Monoclinic Zr4PdPtNi2Si4 from first principles

Zr4PdPtNi2Si4 was derived from Hf2PtNiSi2 (R3m; itself made from TiPtGe by substitution) by replacing 50% of the Pt by Pd in an ordered pattern, then replacing Hf by Zr.

Structure relaxed by HSE06 in our DFT code. Relaxed separately: r2SCAN (our DFT code) and the machine-learned potential MACE-MPA-0.

Computing times, on virtual CPUs of a shared AMD EPYC server
Method | k-points | One run
HSE06 (our DFT code) | 7×4×4 | 2 min on 4 CPUs
HSE06 (VASP) | 4×3×3 | not given
r2SCAN (our DFT code) | 7×4×4 | 2 min on 1 CPU
TPSS (VASP) | 7×4×4 | not given
TASK (VASP) | 7×4×4 | not given
HSE03 (VASP) | 4×2×2 | not given
MACE-MPA-0 | n/a | under 1 s on 1 CPU
PBEsol+DMFT (w2dynamics) | 8×6×6 | not given
One run is the wall time to compute the 12-atom cell from scratch, at fixed geometry with those k-points, plus any analysis of its bands, orbitals and charges, which differs between methods. Semilocal runs correct the energies, forces and stresses of HSE06 (VASP) for a coarse k-mesh, and a single run's time leaves them out. DMFT's k-points and times are for primitive cells, which can have fewer atoms, and one run covers its bands and all the iterations of its loop.

The properties listed below are for a state with no moment on Ni. Spin-orbit coupling is left out of the properties listed below, though the crystal holds Pt.

Band gap (eV): HSE06 gives 0.96, r2SCAN gives 0.79
Formation energy (eV/atom): HSE06 gives −0.975, r2SCAN gives −0.918, MACE-MPA-0 gives −0.805
Volume per atom (Å³): HSE06 gives 17.39, r2SCAN gives 17.54, MACE-MPA-0 gives 17.70
Bulk modulus (GPa): MACE-MPA-0 gives 157
Harmonic-mean electron mass (m_e): HSE06 gives 0.708, r2SCAN gives 0.913

In HSE06 the gap is indirect. Dynamical mean-field theory (PBEsol+DMFT in w2dynamics; U = 8.5 eV and J = 0.93 eV on Ni d) describes the paramagnet at 600 K. Such results depend on U and J, and a gap is typically 0.6 eV off. The paramagnet is an insulator, whose states are 11% Ni d just below the gap and 15% just above. It has a gap of about 0.7 eV and no large unscreened d moment.

At 0 K, MACE-MPA-0 finds no imaginary vibration in a supercell of 24 atoms.

data_Zr4PdPtNi2Si4
_symmetry_space_group_name_H-M 'Pm'
_symmetry_Int_Tables_number 6
_cell_length_a 7.264
_cell_length_b 4.194
_cell_length_c 7.267
_cell_angle_alpha 90
_cell_angle_beta 109.46
_cell_angle_gamma 90
loop_
_atom_site_label
_atom_site_fract_x
_atom_site_fract_y
_atom_site_fract_z
Si1 0.7531 0 0.2563
Si2 0.2517 0.5 0.2583
Si3 0.2476 0 0.7398
Si4 0.746 0.5 0.7411
Ni1 0.1247 0 0.3764
Ni2 0.6264 0.5 0.3772
Zr1 0.0068 0 0.0119
Zr2 0.5016 0.5 0.0133
Zr3 0.9965 0.5 0.4906
Zr4 0.4964 0 0.488
Pd1 0.1235 0.5 0.8729
Pt1 0.6256 0 0.8742